Relaxed structures: MgSiP2

In MgSiP2, every P atom was replaced by As or Sb. Each began in the structure of MgSiP2, and the atoms and the lattice relaxed within its symmetry.

MgSiP2 (Pna21), relaxed in r2SCAN+D4 (VASP):
{"group": "Pna2_1", "cell": {"a": 6.541, "b": 8.007, "c": 6.319}, "sites": [["Mg", "4a", 0.088, 0.6203, 0.9956], ["P", "4a", 0.0524, 0.1075, 0.3555], ["P", "4a", 0.1024, 0.6457, 0.3952], ["Si", "4a", 0.0697, 0.126, 0.9997]]}

MgSiP2 (Pna21), relaxed in PBE (SIESTA):
{"group": "Pna2_1", "cell": {"a": 6.634, "b": 8.119, "c": 6.395}, "sites": [["Mg", "4a", 0.09, 0.6194, 0.9949], ["P", "4a", 0.0507, 0.1082, 0.356], ["P", "4a", 0.102, 0.6457, 0.3952], ["Si", "4a", 0.0701, 0.126, 0.9999]]}

MgSiAs2 (Pna21), relaxed in r2SCAN+D4 (VASP):
{"group": "Pna2_1", "cell": {"a": 6.821, "b": 8.278, "c": 6.581}, "sites": [["As", "4a", 0.0551, 0.111, 0.3582], ["As", "4a", 0.1004, 0.6422, 0.3917], ["Mg", "4a", 0.0899, 0.62, 0.9965], ["Si", "4a", 0.0705, 0.1261, 0.9997]]}

MgSiAs2 (Pna21), relaxed in PBE (SIESTA):
{"group": "Pna2_1", "cell": {"a": 6.946, "b": 8.427, "c": 6.684}, "sites": [["As", "4a", 0.0533, 0.1117, 0.3587], ["As", "4a", 0.1001, 0.6422, 0.3917], ["Mg", "4a", 0.0923, 0.619, 0.9958], ["Si", "4a", 0.0709, 0.1262, 0.9997]]}

MgSiSb2 (Pna21), relaxed in r2SCAN+D4 (VASP):
{"group": "Pna2_1", "cell": {"a": 7.472, "b": 8.932, "c": 7.201}, "sites": [["Mg", "4a", 0.0904, 0.6212, 0.9984], ["Sb", "4a", 0.0608, 0.1135, 0.3601], ["Sb", "4a", 0.1003, 0.6375, 0.3881], ["Si", "4a", 0.0706, 0.1273, 0.9994]]}

MgSiSb2 (Pna21), relaxed in PBE (SIESTA):
{"group": "Pna2_1", "cell": {"a": 7.596, "b": 9.075, "c": 7.297}, "sites": [["Mg", "4a", 0.0932, 0.6195, 0.9979], ["Sb", "4a", 0.0586, 0.1144, 0.3603], ["Sb", "4a", 0.1004, 0.6381, 0.3886], ["Si", "4a", 0.0706, 0.127, 0.9993]]}

MgSiAs2 (Pna21), held on the lattice of MgSiP2, relaxed in PBEsol (VASP):
{"group": "Pna2_1", "cell": {"a": 6.548, "b": 8.051, "c": 6.324}, "sites": [["As", "4a", 0.0367, 0.1232, 0.365], ["As", "4a", 0.0955, 0.6492, 0.3854], ["Mg", "4a", 0.1021, 0.604, 0.9918], ["Si", "4a", 0.0752, 0.1214, 0.0038]]}

MgSiAs2 (Pna21), held on the lattice of MgSiP2, relaxed in r2SCAN+D4 (VASP):
{"group": "Pna2_1", "cell": {"a": 6.542, "b": 8.007, "c": 6.319}, "sites": [["As", "4a", 0.0498, 0.116, 0.3625], ["As", "4a", 0.0964, 0.6436, 0.3879], ["Mg", "4a", 0.0915, 0.6147, 0.9941], ["Si", "4a", 0.0731, 0.1247, 0.0015]]}

MgSiAs2 (Pna21), held on the lattice of MgSiP2, relaxed in PBE (SIESTA):
{"group": "Pna2_1", "cell": {"a": 6.634, "b": 8.119, "c": 6.395}, "sites": [["As", "4a", 0.0415, 0.1209, 0.3644], ["As", "4a", 0.0958, 0.6469, 0.3862], ["Mg", "4a", 0.0997, 0.6072, 0.9923], ["Si", "4a", 0.075, 0.1227, 0.0031]]}
